Relaxed structures: AlP

Superlattices of AlP and AlAs were built with (0001) interfaces. Each has n planes of P and then n of As, and n was varied. Each stands free: its atoms and lattice relaxed, so the two kinds of layer share one in-plane lattice. The two pure crystals are given unstrained, in the same structure.

Al2AsP (P3m1), 1 + 1 superlattice, relaxed in PBEsol (GPAW):
{"group": "P3m1", "cell": {"a": 3.937, "c": 6.468}, "sites": [["Al", "1a", 0, 0, 0.0076], ["Al", "1c", "2/3", "1/3", 0.492], ["As", "1a", 0, 0, 0.6265], ["P", "1c", "2/3", "1/3", 0.124]]}

Al2AsP (P3m1), 2 + 2 superlattice, relaxed in PBEsol (GPAW):
{"group": "P3m1", "cell": {"a": 3.937, "c": 12.934}, "sites": [["Al", "1a", 0, 0, 0.4999], ["Al", "1a", 0, 0, 0.9998], ["Al", "1c", "2/3", "1/3", 0.2425], ["Al", "1c", "2/3", "1/3", 0.7573], ["As", "1a", 0, 0, 0.3096], ["As", "1c", "2/3", "1/3", 0.5667], ["P", "1a", 0, 0, 0.8156], ["P", "1c", "2/3", "1/3", 0.0585]]}

Al2AsP (P3m1), 4 + 4 superlattice, relaxed in PBEsol (GPAW):
{"group": "P3m1", "cell": {"a": 3.938, "c": 25.87}, "sites": [["Al", "1a", 0, 0, 0.2464], ["Al", "1a", 0, 0, 0.5035], ["Al", "1a", 0, 0, 0.7535], ["Al", "1a", 0, 0, 0.9964], ["Al", "1c", "2/3", "1/3", 0.1177], ["Al", "1c", "2/3", "1/3", 0.375], ["Al", "1c", "2/3", "1/3", 0.6322], ["Al", "1c", "2/3", "1/3", 0.8749], ["As", "1a", 0, 0, 0.1512], ["As", "1a", 0, 0, 0.4083], ["As", "1c", "2/3", "1/3", 0.2798], ["As", "1c", "2/3", "1/3", 0.5369], ["P", "1a", 0, 0, 0.6614], ["P", "1a", 0, 0, 0.9043], ["P", "1c", "2/3", "1/3", 0.0257], ["P", "1c", "2/3", "1/3", 0.7828]]}
